Relaxed structures: Ta2NbIr

In Ta2NbIr, every Ir atom was replaced by Ru, Re or Pt. Each began in the structure of Ta2NbIr, and the atoms and the lattice relaxed within its symmetry.

Ta2NbIr (Fm-3m), relaxed in LDA (VASP):
{"group": "Fm-3m", "cell": {"a": 6.377}, "sites": [["Ir", "4b", 0, 0, 0.5], ["Nb", "4a", 0, 0, 0], ["Ta", "8c", 0.25, 0.25, 0.25]]}

Ta2NbIr (Fm-3m), relaxed in rMS-RPBEl (VASP):
{"group": "Fm-3m", "cell": {"a": 6.419}, "sites": [["Ir", "4b", 0, 0, 0.5], ["Nb", "4a", 0, 0, 0], ["Ta", "8c", 0.25, 0.25, 0.25]]}

Ta2NbIr (Fm-3m), relaxed in TPSS (VASP):
{"group": "Fm-3m", "cell": {"a": 6.447}, "sites": [["Ir", "4b", 0, 0, 0.5], ["Nb", "4a", 0, 0, 0], ["Ta", "8c", 0.25, 0.25, 0.25]]}

Ta2NbIr (Fm-3m), relaxed in rev-vdW-DF2 (CP2K):
{"group": "Fm-3m", "cell": {"a": 6.439}, "sites": [["Ir", "4b", 0, 0, 0.5], ["Nb", "4a", 0, 0, 0], ["Ta", "8c", 0.25, 0.25, 0.25]]}

Ta2NbRu (Fm-3m), relaxed in LDA (VASP):
{"group": "Fm-3m", "cell": {"a": 6.355}, "sites": [["Nb", "4a", 0, 0, 0], ["Ru", "4b", 0, 0, 0.5], ["Ta", "8c", 0.25, 0.25, 0.25]]}

Ta2NbRu (Fm-3m), relaxed in TPSS (VASP):
{"group": "Fm-3m", "cell": {"a": 6.43}, "sites": [["Nb", "4a", 0, 0, 0], ["Ru", "4b", 0, 0, 0.5], ["Ta", "8c", 0.25, 0.25, 0.25]]}

Ta2NbRu (Fm-3m), relaxed in rev-vdW-DF2 (CP2K):
{"group": "Fm-3m", "cell": {"a": 6.428}, "sites": [["Nb", "4a", 0, 0, 0], ["Ru", "4b", 0, 0, 0.5], ["Ta", "8c", 0.25, 0.25, 0.25]]}

Ta2NbRe (Fm-3m), relaxed in r2SCAN (our DFT code):
{"group": "Fm-3m", "cell": {"a": 6.465}, "sites": [["Nb", "4a", 0, 0, 0], ["Re", "4b", 0, 0, 0.5], ["Ta", "8c", 0.25, 0.25, 0.25]]}

Ta2NbRe (Fm-3m), relaxed in PBEsol (our DFT code):
{"group": "Fm-3m", "cell": {"a": 6.425}, "sites": [["Nb", "4a", 0, 0, 0], ["Re", "4b", 0, 0, 0.5], ["Ta", "8c", 0.25, 0.25, 0.25]]}

Ta2NbRe (Fm-3m), relaxed in LDA (VASP):
{"group": "Fm-3m", "cell": {"a": 6.399}, "sites": [["Nb", "4a", 0, 0, 0], ["Re", "4b", 0, 0, 0.5], ["Ta", "8c", 0.25, 0.25, 0.25]]}

Ta2NbRe (Fm-3m), relaxed in rMS-RPBEl (VASP):
{"group": "Fm-3m", "cell": {"a": 6.443}, "sites": [["Nb", "4a", 0, 0, 0], ["Re", "4b", 0, 0, 0.5], ["Ta", "8c", 0.25, 0.25, 0.25]]}

Ta2NbRe (Fm-3m), relaxed in TPSS (VASP):
{"group": "Fm-3m", "cell": {"a": 6.468}, "sites": [["Nb", "4a", 0, 0, 0], ["Re", "4b", 0, 0, 0.5], ["Ta", "8c", 0.25, 0.25, 0.25]]}

Ta2NbRe (Fm-3m), relaxed in rev-vdW-DF2 (CP2K):
{"group": "Fm-3m", "cell": {"a": 6.464}, "sites": [["Nb", "4a", 0, 0, 0], ["Re", "4b", 0, 0, 0.5], ["Ta", "8c", 0.25, 0.25, 0.25]]}

Ta2NbPt (Fm-3m), relaxed in PBEsol (our DFT code):
{"group": "Fm-3m", "cell": {"a": 6.445}, "sites": [["Nb", "4a", 0, 0, 0], ["Pt", "4b", 0, 0, 0.5], ["Ta", "8c", 0.25, 0.25, 0.25]]}

Ta2NbPt (Fm-3m), relaxed in LDA (VASP):
{"group": "Fm-3m", "cell": {"a": 6.418}, "sites": [["Nb", "4a", 0, 0, 0], ["Pt", "4b", 0, 0, 0.5], ["Ta", "8c", 0.25, 0.25, 0.25]]}

Ta2NbPt (Fm-3m), relaxed in rMS-RPBEl (VASP):
{"group": "Fm-3m", "cell": {"a": 6.463}, "sites": [["Nb", "4a", 0, 0, 0], ["Pt", "4b", 0, 0, 0.5], ["Ta", "8c", 0.25, 0.25, 0.25]]}

Ta2NbPt (Fm-3m), relaxed in TPSS (VASP):
{"group": "Fm-3m", "cell": {"a": 6.492}, "sites": [["Nb", "4a", 0, 0, 0], ["Pt", "4b", 0, 0, 0.5], ["Ta", "8c", 0.25, 0.25, 0.25]]}

Ta2NbPt (Fm-3m), relaxed in rev-vdW-DF2 (CP2K):
{"group": "Fm-3m", "cell": {"a": 6.484}, "sites": [["Nb", "4a", 0, 0, 0], ["Pt", "4b", 0, 0, 0.5], ["Ta", "8c", 0.25, 0.25, 0.25]]}
